Relaxed structures: Sn4S4SeTe3

In Sn4S4SeTe3, every Sn atom was replaced by Ge, Zr, Hf or Pt. Each began in the structure of Sn4S4SeTe3, and the atoms and the lattice relaxed within its symmetry.

Pt4S4SeTe3 (R3m), held on the lattice of Sn4S4SeTe3, relaxed in PBEsol (VASP):
{"group": "R3m", "cell": {"a": 7.65, "c": 19.236}, "sites": [["Pt", "3a", 0, 0, 0.6178], ["Pt", "9b", 0.0143, 0.5071, 0.1279], ["S", "3a", 0, 0, 0.403], ["S", "9b", 0.1949, 0.3899, 0.2016], ["Se", "3a", 0, 0, 0.8551], ["Te", "9b", 0.0291, 0.5145, 0.3786]]}
